Relaxed structures: IrAl

In IrAl, one Ir atom in 16 was replaced by V, Ga or W. All runs used one cell of 32 atoms, in which the atoms and the lattice relaxed.

V substituting for Ir in IrAl (Pm-3m), 1 in 16, spin-polarized, relaxed in r2SCAN:
{"group": "Fm-3m", "cell": {"a": 11.989}, "sites": [["Al", "32f", 0.1242, 0.1242, 0.3758], ["Al", "32f", 0.1259, 0.1259, 0.1259], ["Ir", "4b", 0, 0, 0.5], ["Ir", "8c", 0.25, 0.25, 0.25], ["Ir", "24d", 0, 0.25, 0.25], ["Ir", "24e", 0, 0, 0.2483], ["V", "4a", 0, 0, 0]]}

V substituting for Ir in IrAl (Pm-3m), 1 in 16, spin-polarized, relaxed in PBEsol:
{"group": "Fm-3m", "cell": {"a": 11.97}, "sites": [["Al", "32f", 0.1243, 0.1243, 0.3757], ["Al", "32f", 0.1256, 0.1256, 0.1256], ["Ir", "4b", 0, 0, 0.5], ["Ir", "8c", 0.25, 0.25, 0.25], ["Ir", "24d", 0, 0.25, 0.25], ["Ir", "24e", 0, 0, 0.2484], ["V", "4a", 0, 0, 0]]}

V substituting for Ir in IrAl (Pm-3m), 1 in 16, spin-polarized, relaxed in r2SCAN+rVV10:
{"group": "Fm-3m", "cell": {"a": 11.962}, "sites": [["Al", "32f", 0.1242, 0.1242, 0.3758], ["Al", "32f", 0.1258, 0.1258, 0.1258], ["Ir", "4b", 0, 0, 0.5], ["Ir", "8c", 0.25, 0.25, 0.25], ["Ir", "24d", 0, 0.25, 0.25], ["Ir", "24e", 0, 0, 0.2484], ["V", "4a", 0, 0, 0]]}

V substituting for Ir in IrAl (Pm-3m), 1 in 16, spin-polarized, relaxed in HSE06:
{"group": "Fm-3m", "cell": {"a": 11.954}, "sites": [["Al", "32f", 0.1241, 0.1241, 0.3759], ["Al", "32f", 0.1258, 0.1258, 0.1258], ["Ir", "4b", 0, 0, 0.5], ["Ir", "8c", 0.25, 0.25, 0.25], ["Ir", "24d", 0, 0.25, 0.25], ["Ir", "24e", 0, 0, 0.2487], ["V", "4a", 0, 0, 0]]}

V substituting for Ir in IrAl (Pm-3m), 1 in 16, spin-polarized, relaxed in HSE12:
{"group": "Fm-3m", "cell": {"a": 11.933}, "sites": [["Al", "32f", 0.1241, 0.1241, 0.3759], ["Al", "32f", 0.1257, 0.1257, 0.1257], ["Ir", "4b", 0, 0, 0.5], ["Ir", "8c", 0.25, 0.25, 0.25], ["Ir", "24d", 0, 0.25, 0.25], ["Ir", "24e", 0, 0, 0.2489], ["V", "4a", 0, 0, 0]]}

Ga substituting for Ir in IrAl (Pm-3m), 1 in 16, relaxed in r2SCAN:
{"group": "Fm-3m", "cell": {"a": 11.999}, "sites": [["Al", "32f", 0.1242, 0.1242, 0.3758], ["Al", "32f", 0.1264, 0.1264, 0.1264], ["Ga", "4a", 0, 0, 0], ["Ir", "4b", 0, 0, 0.5], ["Ir", "8c", 0.25, 0.25, 0.25], ["Ir", "24d", 0, 0.25, 0.25], ["Ir", "24e", 0, 0, 0.2482]]}

Ga substituting for Ir in IrAl (Pm-3m), 1 in 16, relaxed in PBEsol:
{"group": "Fm-3m", "cell": {"a": 11.987}, "sites": [["Al", "32f", 0.1242, 0.1242, 0.3758], ["Al", "32f", 0.1264, 0.1264, 0.1264], ["Ga", "4a", 0, 0, 0], ["Ir", "4b", 0, 0, 0.5], ["Ir", "8c", 0.25, 0.25, 0.25], ["Ir", "24d", 0, 0.25, 0.25], ["Ir", "24e", 0, 0, 0.2484]]}

Ga substituting for Ir in IrAl (Pm-3m), 1 in 16, relaxed in r2SCAN+rVV10:
{"group": "Fm-3m", "cell": {"a": 11.972}, "sites": [["Al", "32f", 0.1242, 0.1242, 0.3758], ["Al", "32f", 0.1264, 0.1264, 0.1264], ["Ga", "4a", 0, 0, 0], ["Ir", "4b", 0, 0, 0.5], ["Ir", "8c", 0.25, 0.25, 0.25], ["Ir", "24d", 0, 0.25, 0.25], ["Ir", "24e", 0, 0, 0.2483]]}

Ga substituting for Ir in IrAl (Pm-3m), 1 in 16, relaxed in HSE06:
{"group": "Fm-3m", "cell": {"a": 11.965}, "sites": [["Al", "32f", 0.1241, 0.1241, 0.3759], ["Al", "32f", 0.1266, 0.1266, 0.1266], ["Ga", "4a", 0, 0, 0], ["Ir", "4b", 0, 0, 0.5], ["Ir", "8c", 0.25, 0.25, 0.25], ["Ir", "24d", 0, 0.25, 0.25], ["Ir", "24e", 0, 0, 0.2484]]}

Ga substituting for Ir in IrAl (Pm-3m), 1 in 16, relaxed in HSE12:
{"group": "Fm-3m", "cell": {"a": 11.942}, "sites": [["Al", "32f", 0.1241, 0.1241, 0.3759], ["Al", "32f", 0.1265, 0.1265, 0.1265], ["Ga", "4a", 0, 0, 0], ["Ir", "4b", 0, 0, 0.5], ["Ir", "8c", 0.25, 0.25, 0.25], ["Ir", "24d", 0, 0.25, 0.25], ["Ir", "24e", 0, 0, 0.2485]]}

W substituting for Ir in IrAl (Pm-3m), 1 in 16, relaxed in r2SCAN:
{"group": "Fm-3m", "cell": {"a": 11.998}, "sites": [["Al", "32f", 0.1242, 0.1242, 0.3758], ["Al", "32f", 0.1243, 0.1243, 0.1243], ["Ir", "4b", 0, 0, 0.5], ["Ir", "8c", 0.25, 0.25, 0.25], ["Ir", "24d", 0, 0.25, 0.25], ["Ir", "24e", 0, 0, 0.2531], ["W", "4a", 0, 0, 0]]}

W substituting for Ir in IrAl (Pm-3m), 1 in 16, relaxed in PBEsol:
{"group": "Fm-3m", "cell": {"a": 11.982}, "sites": [["Al", "32f", 0.1242, 0.1242, 0.3758], ["Al", "32f", 0.1245, 0.1245, 0.1245], ["Ir", "4b", 0, 0, 0.5], ["Ir", "8c", 0.25, 0.25, 0.25], ["Ir", "24d", 0, 0.25, 0.25], ["Ir", "24e", 0, 0, 0.2529], ["W", "4a", 0, 0, 0]]}

W substituting for Ir in IrAl (Pm-3m), 1 in 16, relaxed in r2SCAN+rVV10:
{"group": "Fm-3m", "cell": {"a": 11.972}, "sites": [["Al", "32f", 0.1242, 0.1242, 0.3758], ["Al", "32f", 0.1243, 0.1243, 0.1243], ["Ir", "4b", 0, 0, 0.5], ["Ir", "8c", 0.25, 0.25, 0.25], ["Ir", "24d", 0, 0.25, 0.25], ["Ir", "24e", 0, 0, 0.2531], ["W", "4a", 0, 0, 0]]}

W substituting for Ir in IrAl (Pm-3m), 1 in 16, relaxed in HSE06:
{"group": "Fm-3m", "cell": {"a": 11.965}, "sites": [["Al", "32f", 0.1239, 0.1239, 0.1239], ["Al", "32f", 0.1242, 0.1242, 0.3758], ["Ir", "4b", 0, 0, 0.5], ["Ir", "8c", 0.25, 0.25, 0.25], ["Ir", "24d", 0, 0.25, 0.25], ["Ir", "24e", 0, 0, 0.2537], ["W", "4a", 0, 0, 0]]}

W substituting for Ir in IrAl (Pm-3m), 1 in 16, relaxed in HSE12:
{"group": "Fm-3m", "cell": {"a": 11.945}, "sites": [["Al", "32f", 0.1237, 0.1237, 0.1237], ["Al", "32f", 0.1242, 0.1242, 0.3758], ["Ir", "4b", 0, 0, 0.5], ["Ir", "8c", 0.25, 0.25, 0.25], ["Ir", "24d", 0, 0.25, 0.25], ["Ir", "24e", 0, 0, 0.2539], ["W", "4a", 0, 0, 0]]}
